Relaxed structures: HfV2SiC4

Hydrostatic pressure was applied to HfV2SiC4. The atoms and the lattice relaxed at each pressure.

HfV2SiC4 (P3m1), relaxed in PBEsol (GPAW):
{"group": "P3m1", "cell": {"a": 3.335, "c": 9.836}, "sites": [["C", "1a", 0, 0, 0.512], ["C", "1a", 0, 0, 0.9473], ["C", "1b", "1/3", "2/3", 0.2704], ["C", "1c", "2/3", "1/3", 0.7299], ["Hf", "1a", 0, 0, 0.1814], ["Si", "1b", "1/3", "2/3", 0.4599], ["V", "1a", 0, 0, 0.7227], ["V", "1c", "2/3", "1/3", 0.9285]]}

HfV2SiC4 (P3m1), at 4 GPa, relaxed in r2SCAN (VASP):
{"group": "P3m1", "cell": {"a": 3.303, "c": 10.032}, "sites": [["C", "1a", 0, 0, 0.5093], ["C", "1a", 0, 0, 0.9593], ["C", "1b", "1/3", "2/3", 0.2718], ["C", "1c", "2/3", "1/3", 0.7363], ["Hf", "1a", 0, 0, 0.1853], ["Si", "1b", "1/3", "2/3", 0.4541], ["V", "1a", 0, 0, 0.709], ["V", "1c", "2/3", "1/3", 0.9268]]}

HfV2SiC4 (P3m1), at 4 GPa, relaxed in PBEsol (GPAW):
{"group": "P3m1", "cell": {"a": 3.315, "c": 9.746}, "sites": [["C", "1a", 0, 0, 0.5113], ["C", "1a", 0, 0, 0.9467], ["C", "1b", "1/3", "2/3", 0.2706], ["C", "1c", "2/3", "1/3", 0.728], ["Hf", "1a", 0, 0, 0.1812], ["Si", "1b", "1/3", "2/3", 0.461], ["V", "1a", 0, 0, 0.724], ["V", "1c", "2/3", "1/3", 0.9293]]}

HfV2SiC4 (P3m1), at 8 GPa, relaxed in r2SCAN (VASP):
{"group": "P3m1", "cell": {"a": 3.292, "c": 9.897}, "sites": [["C", "1a", 0, 0, 0.5096], ["C", "1a", 0, 0, 0.9561], ["C", "1b", "1/3", "2/3", 0.2715], ["C", "1c", "2/3", "1/3", 0.7351], ["Hf", "1a", 0, 0, 0.1845], ["Si", "1b", "1/3", "2/3", 0.4556], ["V", "1a", 0, 0, 0.7118], ["V", "1c", "2/3", "1/3", 0.9278]]}

HfV2SiC4 (P3m1), at 8 GPa, relaxed in PBEsol (GPAW):
{"group": "P3m1", "cell": {"a": 3.296, "c": 9.668}, "sites": [["C", "1a", 0, 0, 0.5106], ["C", "1a", 0, 0, 0.9465], ["C", "1b", "1/3", "2/3", 0.2709], ["C", "1c", "2/3", "1/3", 0.7266], ["Hf", "1a", 0, 0, 0.1811], ["Si", "1b", "1/3", "2/3", 0.4619], ["V", "1a", 0, 0, 0.7245], ["V", "1c", "2/3", "1/3", 0.93]]}

HfV2SiC4 (P3m1), at 16 GPa, relaxed in r2SCAN (VASP):
{"group": "P3m1", "cell": {"a": 3.269, "c": 9.673}, "sites": [["C", "1a", 0, 0, 0.5096], ["C", "1a", 0, 0, 0.9509], ["C", "1b", "1/3", "2/3", 0.2712], ["C", "1c", "2/3", "1/3", 0.7322], ["Hf", "1a", 0, 0, 0.1834], ["Si", "1b", "1/3", "2/3", 0.4583], ["V", "1a", 0, 0, 0.7166], ["V", "1c", "2/3", "1/3", 0.9298]]}

HfV2SiC4 (P3m1), at 16 GPa, relaxed in PBEsol (GPAW):
{"group": "P3m1", "cell": {"a": 3.263, "c": 9.53}, "sites": [["C", "1a", 0, 0, 0.5092], ["C", "1a", 0, 0, 0.9462], ["C", "1b", "1/3", "2/3", 0.2714], ["C", "1c", "2/3", "1/3", 0.7243], ["Hf", "1a", 0, 0, 0.1811], ["Si", "1b", "1/3", "2/3", 0.4635], ["V", "1a", 0, 0, 0.7252], ["V", "1c", "2/3", "1/3", 0.9311]]}
